Relaxed structures: LaScAl2O6

In LaScAl2O6, every Sc atom was replaced by Ti, Lu or Bi. Each began in the structure of LaScAl2O6, and the atoms and the lattice relaxed within its symmetry.

LaLuAl2O6 (P4/mmm), held on the lattice of LaScAl2O6, relaxed in PBE (Quantum ESPRESSO):
{"group": "P4/mmm", "cell": {"a": 3.727, "c": 7.445}, "sites": [["Al", "2g", 0, 0, 0.2565], ["La", "1c", 0.5, 0.5, 0], ["Lu", "1d", 0.5, 0.5, 0.5], ["O", "1a", 0, 0, 0], ["O", "1b", 0, 0, 0.5], ["O", "4i", 0, 0.5, 0.2596]]}
